Relaxed structures: Zn6P3As

In Zn6P3As, every P atom was replaced by Sb or Bi. Each began in the structure of Zn6P3As, and the atoms and the lattice relaxed within its symmetry.

Zn6P3As (R-3m), unstable to distortion according to a learned potential, relaxed in r2SCAN (VASP):
{"group": "R-3m", "cell": {"a": 8.105, "c": 9.742}, "sites": [["As", "3a", 0, 0, 0], ["P", "9e", 0, 0.5, 0], ["Zn", "18h", 0.0084, 0.5042, 0.2528]]}

Zn6Sb3As (R-3m), unstable to distortion according to a learned potential, relaxed in PBEsol (VASP):
{"group": "R-3m", "cell": {"a": 8.473, "c": 11.15}, "sites": [["As", "3a", 0, 0, 0], ["Sb", "9e", 0, 0.5, 0], ["Zn", "18h", 0.0188, 0.5094, 0.7588]]}

Zn6Bi3As (R-3m), unstable to distortion according to a learned potential, relaxed in PBEsol (VASP):
{"group": "R-3m", "cell": {"a": 8.418, "c": 12.02}, "sites": [["As", "3a", 0, 0, 0], ["Bi", "9e", 0, 0.5, 0], ["Zn", "18h", 0.0303, 0.5152, 0.7682]]}
